Crystal record: VCrGaC (P-3m1)

VCrGaC was derived from VMnGaC (P-3m1; itself a constructed crystal) by replacing Mn by Cr.

Structure relaxed by PBEsol in the program VASP. Also run on that structure: the hybrid HSE06 (our DFT code). Relaxed separately: the machine-learned potential MACE-MPA-0 and r2SCAN (our DFT code).

Computing times, on virtual CPUs of a shared AMD EPYC server
Method | k-points | One run
PBEsol (VASP) | 14×14×3 | not given
r2SCAN (our DFT code) | 14×14×3 | 30 s on 1 CPU
OFR2 (VASP) | 14×14×3 | not given
HISS (our DFT code) | 11×11×3 | 85 s on 4 CPUs
HSE06 (our DFT code) | 11×11×3 | 31 s on 4 CPUs
MACE-MPA-0 | n/a | under 1 s on 1 CPU
PBEsol+DMFT (w2dynamics) | 20×20×4 | not given
One run is the wall time to compute the 8-atom cell from scratch, at fixed geometry with those k-points, plus any analysis of its bands, orbitals and charges, which differs between methods. DMFT's k-points and times are for primitive cells, which can have fewer atoms, and one run covers its bands and all the iterations of its loop.

The properties listed below are for a state with no moment on Cr. The formation energy's elemental references include diamond-cubic C. HSE06 tends to make a metal's bands too wide and its moments too large, so a GGA is often nearer to measurement. The density of states is a broadened average over interpolated bands, and can be 20% or more from the value at the Fermi level itself.

Property | PBEsol | HSE06 | MACE-MPA-0 | r2SCAN
Formation energy (eV/atom) | −0.404 | n/a | −0.361 | −0.332
Volume per atom (Å³) | 11.17 | n/a | 11.66 | 11.32
Bulk modulus (GPa) | n/a | n/a | 166 | 199
Density of states at E_F (states/eV per atom) | 0.58 | 0.27 | n/a | 0.53
Shear modulus (GPa) | n/a | n/a | 86 | 134
Debye temperature from elasticity (K) | n/a | n/a | 528 | 654
Highest phonon at Γ (cm⁻¹) | n/a | n/a | 570 | 710

It has no band gap in PBEsol, and the states at the Fermi level are mainly Cr d and V d. It has none in HISS or HSE06 either. Dynamical mean-field theory (PBEsol+DMFT in w2dynamics; U = 4.5 eV and J = 0.7 eV on Cr d; U = 4.9 eV and J = 0.64 eV on V d) describes the paramagnet at 600 K. Such results depend on U and J. The paramagnet is a Fermi liquid. It has a mass enhancement of 1.3 and no large unscreened d moment.

A sample of this composition has been made, with a cell that fits P63/mmc (Kubitza, 2023).

At 0 K, PBEsol in our DFT code finds no imaginary vibration at the zone centre.

The crystal is trigonal (P-3m1). Its primitive cell in POSCAR format:
VCrGaC
1.0
2.8705 0 0
-1.4353 2.486 0
0 0 12.5178
C V Cr Ga
2 2 2 2
Direct
0 0 0
0 0 0.5
0.3333 0.6667 0.0884
0.6667 0.3333 0.9116
0.3333 0.6667 0.4173
0.6667 0.3333 0.5827
0.3333 0.6667 0.7437
0.6667 0.3333 0.2563